In3Ga3P2Sb4 (C222)

The starting structure is that of InGaSb2 (P-4m2), with 1/3 of the Sb replaced by P in one ordered arrangement.

We optimised the atoms and lattice with plane-wave r2SCAN in VASP, keeping the symmetry. We then ran the hybrid HSE06 (VASP) on the result. For comparison we relaxed it with PBEsol (VASP) and the machine-learned potential MACE-MPA-0+D3(BJ).

Computing times, on virtual CPUs of a shared Intel Xeon server
Method | k-points | One run
r2SCAN (VASP) | 5×5×5 | 3.3 min on 8 CPUs
PBEsol (VASP) | 5×5×5 | 2.7 min on 6 CPUs
HSE06 (VASP) | 3×3×3 | 13 min on 16 CPUs
MACE-MPA-0+D3(BJ) | n/a | under 1 s on 1 CPU
One run is the wall time to compute the 12-atom cell from scratch, at fixed geometry with those k-points, plus any analysis of its bands, orbitals and charges, which differs between methods.

Spin-orbit coupling is left out of the properties listed below, though the crystal holds Sb. The formation energy's elemental references include orthorhombic P.

data_In3Ga3P2Sb4
_symmetry_space_group_name_H-M 'C222'
_symmetry_Int_Tables_number 21
_cell_length_a 6.106
_cell_length_b 18.331
_cell_length_c 6.158
_cell_angle_alpha 90
_cell_angle_beta 90
_cell_angle_gamma 90
loop_
_atom_site_label
_atom_site_fract_x
_atom_site_fract_y
_atom_site_fract_z
P1 0.25 0.25 0.2301
Ga1 0 0.3212 0
Ga2 0 0 0
In1 0 0.5 0.5
In2 0 0.177 0.5
Sb1 0.2484 0.5889 0.2316

Method | Band gap (eV) | Formation energy (eV/atom) | Volume per atom (Å³) | Bulk modulus (GPa)
r2SCAN | 0.07 | −0.232 | 28.72 | n/a
HSE06 | 0.38 | n/a | n/a | n/a
PBEsol | 0.00 | −0.101 | 28.35 | n/a
MACE-MPA-0+D3(BJ) | n/a | −0.109 | 28.45 | 57

The r2SCAN gap is so narrow that the bands may be crossed or inverted.

At 0 K, MACE-MPA-0+D3(BJ) finds no imaginary vibration in a supercell of 24 atoms.